Relaxed structures: GaAlP2

In GaAlP2, every Al atom was replaced by B or In. Each began in the structure of GaAlP2, and the atoms and the lattice relaxed within its symmetry.

GaAlP2 (P3m1), relaxed in WC (ABINIT):
{"group": "P3m1", "cell": {"a": 3.849, "c": 12.67}, "sites": [["Al", "1a", 0, 0, 0.2494], ["Al", "1c", "2/3", "1/3", 0.5], ["Ga", "1a", 0, 0, 0.7506], ["Ga", "1c", "2/3", "1/3", 0.9998], ["P", "1a", 0, 0, 0.4369], ["P", "1a", 0, 0, 0.9373], ["P", "1c", "2/3", "1/3", 0.1865], ["P", "1c", "2/3", "1/3", 0.6876]]}

GaBP2 (P3m1), relaxed in WC (ABINIT):
{"group": "P3m1", "cell": {"a": 3.493, "c": 11.822}, "sites": [["B", "1a", 0, 0, 0.2665], ["B", "1c", "2/3", "1/3", 0.4879], ["Ga", "1a", 0, 0, 0.7384], ["Ga", "1c", "2/3", "1/3", 0.0169], ["P", "1a", 0, 0, 0.4351], ["P", "1a", 0, 0, 0.9335], ["P", "1c", "2/3", "1/3", 0.2149], ["P", "1c", "2/3", "1/3", 0.6547]]}

GaBP2 (P3m1), relaxed in MS2 (GPAW):
{"group": "P3m1", "cell": {"a": 3.516, "c": 11.925}, "sites": [["B", "1a", 0, 0, 0.268], ["B", "1c", "2/3", "1/3", 0.4876], ["Ga", "1a", 0, 0, 0.7375], ["Ga", "1c", "2/3", "1/3", 0.0176], ["P", "1a", 0, 0, 0.435], ["P", "1a", 0, 0, 0.9332], ["P", "1c", "2/3", "1/3", 0.2162], ["P", "1c", "2/3", "1/3", 0.653]]}

GaBP2 (P3m1), relaxed in TM (VASP):
{"group": "P3m1", "cell": {"a": 3.479, "c": 11.827}, "sites": [["B", "1a", 0, 0, 0.2669], ["B", "1c", "2/3", "1/3", 0.4875], ["Ga", "1a", 0, 0, 0.7383], ["Ga", "1c", "2/3", "1/3", 0.018], ["P", "1a", 0, 0, 0.435], ["P", "1a", 0, 0, 0.9332], ["P", "1c", "2/3", "1/3", 0.2153], ["P", "1c", "2/3", "1/3", 0.6539]]}

GaInP2 (P3m1), relaxed in MS2 (GPAW):
{"group": "P3m1", "cell": {"a": 4.013, "c": 13.272}, "sites": [["Ga", "1a", 0, 0, 0.7568], ["Ga", "1c", "2/3", "1/3", 0.9935], ["In", "1a", 0, 0, 0.2443], ["In", "1c", "2/3", "1/3", 0.5076], ["P", "1a", 0, 0, 0.4357], ["P", "1a", 0, 0, 0.9371], ["P", "1c", "2/3", "1/3", 0.1729], ["P", "1c", "2/3", "1/3", 0.7001]]}
